Relaxed structures: VRh

In VRh, one V atom in 16 was replaced by Co or Ru. All runs used one cell of 32 atoms, in which the atoms and the lattice relaxed.

Co substituting for V in VRh (P4/mmm), 1 in 16, spin-polarized, relaxed in r2SCAN:
{"group": "I4/mmm", "cell": {"a": 7.677, "c": 14.498}, "sites": [["Co", "2a", 0, 0, 0], ["Rh", "16n", 0, 0.2478, 0.1252], ["Rh", "16n", 0, 0.2501, 0.3782], ["V", "2b", 0, 0, 0.5], ["V", "4c", 0, 0.5, 0], ["V", "4d", 0, 0.5, 0.25], ["V", "4e", 0, 0, 0.254], ["V", "8f", 0.25, 0.25, 0.25], ["V", "8h", 0.2406, 0.2406, 0]]}

Co substituting for V in VRh (P4/mmm), 1 in 16, spin-polarized, relaxed in PBEsol:
{"group": "I4/mmm", "cell": {"a": 7.613, "c": 14.467}, "sites": [["Co", "2a", 0, 0, 0], ["Rh", "16n", 0, 0.2472, 0.1255], ["Rh", "16n", 0, 0.2497, 0.3787], ["V", "2b", 0, 0, 0.5], ["V", "4c", 0, 0.5, 0], ["V", "4d", 0, 0.5, 0.25], ["V", "4e", 0, 0, 0.2555], ["V", "8f", 0.25, 0.25, 0.25], ["V", "8h", 0.2375, 0.2375, 0]]}

Co substituting for V in VRh (P4/mmm), 1 in 16, spin-polarized, relaxed in r2SCAN+rVV10:
{"group": "I4/mmm", "cell": {"a": 7.654, "c": 14.46}, "sites": [["Co", "2a", 0, 0, 0], ["Rh", "16n", 0, 0.2478, 0.1253], ["Rh", "16n", 0, 0.2501, 0.3781], ["V", "2b", 0, 0, 0.5], ["V", "4c", 0, 0.5, 0], ["V", "4d", 0, 0.5, 0.25], ["V", "4e", 0, 0, 0.2539], ["V", "8f", 0.25, 0.25, 0.25], ["V", "8h", 0.2406, 0.2406, 0]]}

Ru substituting for V in VRh (P4/mmm), 1 in 16, spin-polarized, relaxed in r2SCAN:
{"group": "I4/mmm", "cell": {"a": 7.67, "c": 14.611}, "sites": [["Rh", "16n", 0, 0.2491, 0.128], ["Rh", "16n", 0, 0.2504, 0.3786], ["Ru", "2a", 0, 0, 0], ["V", "2b", 0, 0, 0.5], ["V", "4c", 0, 0.5, 0], ["V", "4d", 0, 0.5, 0.25], ["V", "4e", 0, 0, 0.2558], ["V", "8f", 0.25, 0.25, 0.25], ["V", "8h", 0.2388, 0.2388, 0]]}

Ru substituting for V in VRh (P4/mmm), 1 in 16, spin-polarized, relaxed in PBEsol:
{"group": "I4/mmm", "cell": {"a": 7.619, "c": 14.561}, "sites": [["Rh", "16n", 0, 0.2495, 0.1279], ["Rh", "16n", 0, 0.25, 0.3788], ["Ru", "2a", 0, 0, 0], ["V", "2b", 0, 0, 0.5], ["V", "4c", 0, 0.5, 0], ["V", "4d", 0, 0.5, 0.25], ["V", "4e", 0, 0, 0.2555], ["V", "8f", 0.25, 0.25, 0.25], ["V", "8h", 0.2386, 0.2386, 0]]}

Ru substituting for V in VRh (P4/mmm), 1 in 16, spin-polarized, relaxed in r2SCAN+rVV10:
{"group": "I4/mmm", "cell": {"a": 7.648, "c": 14.574}, "sites": [["Rh", "16n", 0, 0.2492, 0.128], ["Rh", "16n", 0, 0.2503, 0.3785], ["Ru", "2a", 0, 0, 0], ["V", "2b", 0, 0, 0.5], ["V", "4c", 0, 0.5, 0], ["V", "4d", 0, 0.5, 0.25], ["V", "4e", 0, 0, 0.2557], ["V", "8f", 0.25, 0.25, 0.25], ["V", "8h", 0.2389, 0.2389, 0]]}
